Crystal record: Cs2RbNiF5 (P4/mbm)

The starting structure is that of Cs3PdF5 (P4/mbm), with Pd replaced by Ni, and the Cs on one of its sites replaced by Rb.

VASP relaxed the atoms and the lattice in PBE+U, with PBE PAW potentials (F, Ni_pv, Rb_sv, Cs_sv), a 520 eV cutoff, Gaussian smearing of 0.05 eV, U = 6.2 eV on Ni d and 3×3×4 k-points along the computed cell's own vectors. r2SCAN was run once at that geometry, with no U, from the same starting spins. The spins are collinear and spin–orbit coupling is left out, so no moment has an orbital part. An atom's moment is the part within a sphere round it, so the atoms' moments needn't add up to the cell's. In a test, such moments on V to Ni lay typically 0.2 to 0.4 μB from measured ordered moments. In a test, a search of spin orders like the one below ended with antiparallel spins for three in four known antiferromagnets, and with parallel ones for seven in eight ferromagnets.

Computing times, on virtual CPUs of a shared Intel Xeon server
Method | k-points | Work | Runs | Total CPU time
PBE+U (VASP) | 3×3×4 | 1 cell of 18 atoms, relaxed | 3 | 2 h
r2SCAN (VASP) | 3×3×4 | 1 cell of 18 atoms, fixed geometry | 1 | 2.3 h
A total includes any relaxation, mostly from another method's geometry, and further runs for band edges, spin states, other properties or references, whose cells and meshes can differ.

A machine-learned potential finds that the relaxed structure, once disturbed, distorts and gains about 48 meV per atom or more. The PBE+U formation energy is against the pure elements, each relaxed by the same method but with no U on Ni. It includes the fitted corrections of Wang et al. (2021) that the Materials Project uses: −0.462 eV for each F and −2.541 eV for each Ni. In a test on known compounds, such values lay typically 0.05 eV per atom from measured enthalpies, and over 0.18 in one case of ten. It doesn't show whether the crystal is stable against other compounds.

The crystal is tetragonal, P4/mbm (No. 127), with a = 7.859 Å, c = 6.747 Å. These and the sites are of the conventional cell, and the computed one has 18 atoms.

Element | Site | Position | Spin moment in PBE+U (μB) | Spin moment in r2SCAN (μB)
F | 2b | 0, 0, 1/2 | 0.00 | 0.00
F | 8k | 0.3770, 0.1230, 0.1959 | 0.06 | 0.04
Ni | 2d | 0, 1/2, 0 | 1.78 | 1.72
Rb | 2a | 0, 0, 0 | 0.00 | 0.00
Cs | 4h | 0.1784, 0.3216, 1/2 | 0.00 | 0.00

Property | Method and value
Net spin moment of the 18-atom cell | PBE+U gives 4.00 μB, r2SCAN gives 4.00 μB
Formation energy | PBE+U gives −2.576 eV/atom
Volume | PBE+U gives 23.15 Å³ per atom

In PBE+U the state given has parallel spins, and a gap at the computed k-points. Its spins started with sizes of 3 μB on Ni. The crystal was first relaxed from a start with parallel spins, and one other pattern of signs was then tried at that geometry. The first state is the one given. The other had antiparallel spins that cancel, and lay within 1 meV per atom of Ni of it, above or below. So small a difference leaves the true order open. The relaxation kept the symmetry of the atoms and their starting spins. Any distortions of under 0.02 Å were then averaged out.